Relaxed structures: Y2O3

In Y2O3, one Y atom in 16 (site 1 of 2) was replaced by Ba or Pb. All runs used one cell of 40 atoms, in which the atoms and the lattice relaxed.

Y2O3 (Ia-3), relaxed in r2SCAN+rVV10:
{"group": "Ia-3", "cell": {"a": 10.584}, "sites": [["O", "48e", 0.1091, 0.1517, 0.6202], ["Y", "8b", 0.25, 0.25, 0.25], ["Y", "24d", 0, 0.25, 0.4676]]}

Y2O3 (Ia-3), relaxed in HSEsol:
{"group": "Ia-3", "cell": {"a": 10.511}, "sites": [["O", "48e", 0.1095, 0.1515, 0.62], ["Y", "8b", 0.25, 0.25, 0.25], ["Y", "24d", 0, 0.25, 0.4672]]}

Ba substituting for Y (site 1 of 2) in Y2O3 (Ia-3), 1 in 16, spin-polarized, relaxed in r2SCAN:
{"group": "R-3", "cell": {"a": 15.163, "c": 9.23}, "sites": [["Ba", "3b", 0, 0, 0.5], ["O", "18f", 0.003, 0.7295, 0.7657], ["O", "18f", 0.0052, 0.4823, 0.2575], ["O", "18f", 0.0655, 0.1619, 0.889], ["O", "18f", 0.0801, 0.9026, 0.3811], ["Y", "9d", 0, 0.5, 0.5], ["Y", "18f", 0.0077, 0.7655, 0.5239], ["Y", "18f", 0.0734, 0.179, 0.1431]]}

Ba substituting for Y (site 1 of 2) in Y2O3 (Ia-3), 1 in 16, spin-polarized, relaxed in PBEsol:
{"group": "R-3", "cell": {"a": 15.063, "c": 9.171}, "sites": [["Ba", "3a", 0, 0, 0], ["O", "18f", 0.003, 0.7296, 0.2654], ["O", "18f", 0.0052, 0.4825, 0.7573], ["O", "18f", 0.0657, 0.1621, 0.3893], ["O", "18f", 0.08, 0.9031, 0.8815], ["Y", "9e", 0, 0.5, 0], ["Y", "18f", 0.0078, 0.7659, 0.0239], ["Y", "18f", 0.0733, 0.1789, 0.643]]}

Ba substituting for Y (site 1 of 2) in Y2O3 (Ia-3), 1 in 16, spin-polarized, relaxed in r2SCAN+rVV10:
{"group": "R-3", "cell": {"a": 15.121, "c": 9.209}, "sites": [["Ba", "3a", 0, 0, 0], ["O", "18f", 0.003, 0.7294, 0.2656], ["O", "18f", 0.0052, 0.4823, 0.7575], ["O", "18f", 0.0655, 0.1619, 0.3888], ["O", "18f", 0.0799, 0.9025, 0.881], ["Y", "9e", 0, 0.5, 0], ["Y", "18f", 0.0075, 0.7654, 0.024], ["Y", "18f", 0.0734, 0.1789, 0.6431]]}

Pb substituting for Y (site 1 of 2) in Y2O3 (Ia-3), 1 in 16, spin-polarized, relaxed in r2SCAN:
{"group": "R-3", "cell": {"a": 15.03, "c": 9.229}, "sites": [["O", "18f", 0.0009, 0.7291, 0.262], ["O", "18f", 0.0066, 0.4824, 0.7551], ["O", "18f", 0.0659, 0.1631, 0.3916], ["O", "18f", 0.0743, 0.9122, 0.8832], ["Pb", "3a", 0, 0, 0], ["Y", "9e", 0, 0.5, 0], ["Y", "18f", 0.0101, 0.7699, 0.023], ["Y", "18f", 0.0727, 0.1777, 0.6436]]}

Pb substituting for Y (site 1 of 2) in Y2O3 (Ia-3), 1 in 16, spin-polarized, relaxed in PBEsol:
{"group": "R-3", "cell": {"a": 14.937, "c": 9.176}, "sites": [["O", "18f", 0.0009, 0.7292, 0.262], ["O", "18f", 0.0066, 0.4826, 0.7552], ["O", "18f", 0.0661, 0.1632, 0.3917], ["O", "18f", 0.0744, 0.9118, 0.8831], ["Pb", "3a", 0, 0, 0], ["Y", "9e", 0, 0.5, 0], ["Y", "18f", 0.0101, 0.7699, 0.0233], ["Y", "18f", 0.0727, 0.1778, 0.6433]]}

Pb substituting for Y (site 1 of 2) in Y2O3 (Ia-3), 1 in 16, spin-polarized, relaxed in r2SCAN+rVV10:
{"group": "R-3", "cell": {"a": 14.991, "c": 9.206}, "sites": [["O", "18f", 0.0009, 0.729, 0.7619], ["O", "18f", 0.0066, 0.4823, 0.2551], ["O", "18f", 0.0659, 0.1631, 0.8914], ["O", "18f", 0.0741, 0.9121, 0.3831], ["Pb", "3b", 0, 0, 0.5], ["Y", "9d", 0, 0.5, 0.5], ["Y", "18f", 0.01, 0.7699, 0.523], ["Y", "18f", 0.0727, 0.1777, 0.1437]]}

Pb substituting for Y (site 1 of 2) in Y2O3 (Ia-3), 1 in 16, spin-polarized, relaxed in HSE06:
{"group": "R-3", "cell": {"a": 14.994, "c": 9.208}, "sites": [["O", "18f", 0.0008, 0.7291, 0.7621], ["O", "18f", 0.0068, 0.4826, 0.255], ["O", "18f", 0.0659, 0.1632, 0.892], ["O", "18f", 0.0742, 0.9127, 0.3833], ["Pb", "3b", 0, 0, 0.5], ["Y", "9d", 0, 0.5, 0.5], ["Y", "18f", 0.0102, 0.7702, 0.5231], ["Y", "18f", 0.0726, 0.1778, 0.1435]]}

Pb substituting for Y (site 1 of 2) in Y2O3 (Ia-3), 1 in 16, spin-polarized, relaxed in HSEsol:
{"group": "R-3", "cell": {"a": 14.883, "c": 9.141}, "sites": [["O", "18f", 0.0008, 0.7292, 0.762], ["O", "18f", 0.0068, 0.4827, 0.255], ["O", "18f", 0.066, 0.1633, 0.8921], ["O", "18f", 0.0741, 0.9128, 0.3835], ["Pb", "3b", 0, 0, 0.5], ["Y", "9d", 0, 0.5, 0.5], ["Y", "18f", 0.0102, 0.7703, 0.5231], ["Y", "18f", 0.0726, 0.1777, 0.1435]]}
